Trigonal BaFe2HfO6 from first principles

The starting structure is that of LaAlO3 (R-3c), with Al replaced by Fe and La replaced by equal parts of Ba and Hf in one ordered arrangement.

Method
Structure relaxed by PBEsol in the program VASP. Also run on that structure: local-orbital PBE+U (SIESTA; U = 3.5 eV on Fe 3d).

Computing times, on virtual CPUs of a shared server
Method | k-points | One run
PBEsol (VASP) | 6×6×6 | not given
PBE+U (SIESTA) | 6×6×6 | 3 min on 4 CPUs
One run is the wall time to compute the 10-atom cell from scratch, at fixed geometry with those k-points, plus any analysis of its bands, orbitals and charges, which differs between methods.

Bulk BaFe2HfO6 was computed with one antiparallel order, which can lower its symmetry. At its relaxed geometry under PBEsol, the parallel order ends about 380 meV per magnetic atom higher, and no other order was tried.

Structure
The crystal is trigonal (R3). Its primitive cell in JSON:
{"lattice_angstrom": [[-2.7079, 1.5634, -4.7535], [2.7079, 1.5634, -4.7535], [0.0, -3.1268, -4.7535]], "species": ["O", "O", "O", "O", "O", "O", "Fe", "Fe", "Ba", "Hf"], "fractional": [[0.6308, 0.0019, 0.3499], [0.0019, 0.3499, 0.6308], [0.3499, 0.6308, 0.0019], [0.9658, 0.465, 0.022], [0.022, 0.9658, 0.465], [0.465, 0.022, 0.9658], [0.7505, 0.7505, 0.7505], [0.2582, 0.2582, 0.2582], [0.5107, 0.5107, 0.5107], [0.0453, 0.0453, 0.0453]]}

Properties
Method | Band gap (eV) | Formation energy (eV/atom) | Volume per atom (Å³)
PBEsol | 0.82 | −2.269 | 12.07
PBE+U | 2.05 | n/a | n/a

In PBEsol the gap is indirect; the valence edge is mainly Fe d and O p; the conduction edge is mainly Fe d. In Quantum ESPRESSO, PBEsol gives a band gap of 0.96 eV.

Stability
At 0 K, the machine-learned potential PET-OMat-S+D3(BJ) finds no imaginary vibration in a supercell of 80 atoms.